Relaxed structures: GeSc2Te4

In a sheet of GeSc2Te4, one Sc atom in 8 was replaced by Hg or Pb. All runs used one cell of 28 atoms, in which the atoms and the in-plane lattice relaxed.

Hg substituting for Sc in a sheet of GeSc2Te4, 1 in 8, relaxed in PBEsol (VASP):
28
Lattice="8.2144 0 0 -4.1072 7.1139 0 0 0 23.3982" pbc="T T F"
Te -2.054 3.557 6.465
Te 2.054 3.567 6.505
Te 0.009 7.109 6.505
Te 4.098 7.109 6.505
Sc -0.008 2.376 7.996
Sc 4.116 2.376 7.996
Sc -2.054 5.919 7.996
Sc 2.054 5.928 8.075
Te 2.054 1.186 9.892
Te 6.161 1.211 9.901
Te -0.022 4.73 9.901
Te 4.129 4.73 9.901
Ge 2.054 3.562 11.582
Ge 0.004 7.111 11.582
Ge 4.103 7.111 11.582
Ge -2.054 3.557 11.925
Te 0.039 2.349 13.418
Te 4.068 2.349 13.418
Te 2.054 5.928 13.358
Te -2.054 5.974 13.418
Sc 6.161 1.238 15.161
Sc -0.045 4.717 15.161
Sc 4.152 4.717 15.161
Hg 2.054 1.186 16.596
Te -2.054 3.557 16.783
Te 2.054 3.898 16.931
Te 0.295 6.943 16.931
Te 3.812 6.943 16.931

Pb substituting for Sc in a sheet of GeSc2Te4, 1 in 8, spin-polarized, relaxed in PBEsol (VASP):
28
Lattice="8.2726 0 0 -4.1363 7.1643 0 0 0 23.3982" pbc="T T F"
Te -2.068 3.582 6.545
Te 2.068 3.588 6.561
Te 0.005 7.161 6.561
Te 4.131 7.161 6.561
Sc -0.002 2.389 8.044
Sc 4.139 2.389 8.044
Sc -2.068 5.968 8.044
Sc 2.068 5.97 8.089
Te 2.068 1.194 9.949
Te 6.204 1.206 9.943
Te -0.01 4.77 9.943
Te 4.147 4.77 9.943
Ge 2.068 3.586 11.641
Ge 0.003 7.162 11.641
Ge 4.133 7.162 11.641
Ge -2.068 3.582 11.826
Te 0.001 2.387 13.401
Te 4.135 2.387 13.401
Te -2.068 5.971 13.401
Te 2.068 5.97 13.373
Sc 6.204 1.224 15.218
Sc -0.026 4.761 15.218
Sc 4.163 4.761 15.218
Pb 2.068 1.194 15.782
Te -2.068 3.582 16.77
Te 2.068 3.9 16.938
Te 0.275 7.006 16.938
Te 3.861 7.006 16.938
